Computed properties of Au3Zn (I4/mmm)

Au3Zn was modelled from Cu3Zn (I4/mmm) by replacing Cu by Au.

The geometry is from r2SCAN (500 eV cutoff) under symmetry constraints. Values from the hybrid HSE06 follow a separate relaxation.

Computing times, on virtual CPUs of a shared AMD EPYC server
Method | k-points | One run
r2SCAN | 15×15×15 | 68 s on 1 CPU
r2SCAN+SOC | 15×15×15 | 67 s on 2 CPUs
HSE06 | 12×12×12 | 35 s on 12 CPUs
One run is the wall time to compute the 4-atom cell from scratch, at fixed geometry with those k-points, plus any analysis of its bands, orbitals and charges, which differs between methods.

A machine-learned potential finds that this structure, once disturbed, distorts and gains at least 11 meV per atom. The plasma energy is the unscreened one, from the bands' slopes on the Fermi surface, which was sampled on a fine grid of its own, and not on the k-mesh. It is not the plasmon's energy, which is shifted by transitions between bands. Among metals that have been measured, Drude fits to optical data mostly come within 10% of such values for simple and noble metals. They are up to about 40% lower for transition metals and their compounds, and lower still for strongly correlated ones. The mean over directions is a root mean square. Spin-orbit coupling can matter with Au: in tests on metals with 5d elements, it lowered the plasma energy by 5% typically and 17% at most. The product ρλ of resistivity and mean free path follows from the Fermi surface alone, which was sampled on a fine grid of its own, and not on the k-mesh. It assumes one mean free path λ for all electrons, and gives neither ρ nor λ by itself. The smaller it is, the less resistivity a thin film's or wire's surfaces add. As a guide to real films it is rough: among metals that have been measured, fits to resistivity against thickness match it for some, and are larger for most, at times tenfold. The mean over directions is a harmonic one. Spin-orbit coupling can matter with Au: in tests on W and Pt, it raised ρλ by 10 to 25%. HSE06 tends to make a metal's bands too wide and its moments too large, so a GGA is often nearer to measurement.

The crystal is tetragonal (I4/mmm). Its primitive cell in POSCAR format:
Au3Zn
1.0
-2.0065 2.0065 4.1434
2.0065 -2.0065 4.1434
2.0065 2.0065 -4.1434
Au Zn
3 1
Direct
0 0 0
0.75 0.25 0.5
0.25 0.75 0.5
0.5 0.5 0

Property | r2SCAN | HSE06
Formation energy (eV/atom) | −0.120 | −0.147
Volume per atom (Å³) | 16.68 | 16.83
Drude plasma energy (mean over directions), in eV | 8.41 | n/a
Resistivity times mean free path, ρλ (mean over directions), in 10⁻¹⁶ Ω m² | 9.00 | n/a

It has no band gap in r2SCAN. It has none in HSE06 either.

At 0 K, PBEsol in a DFT program finds it unstable against strain.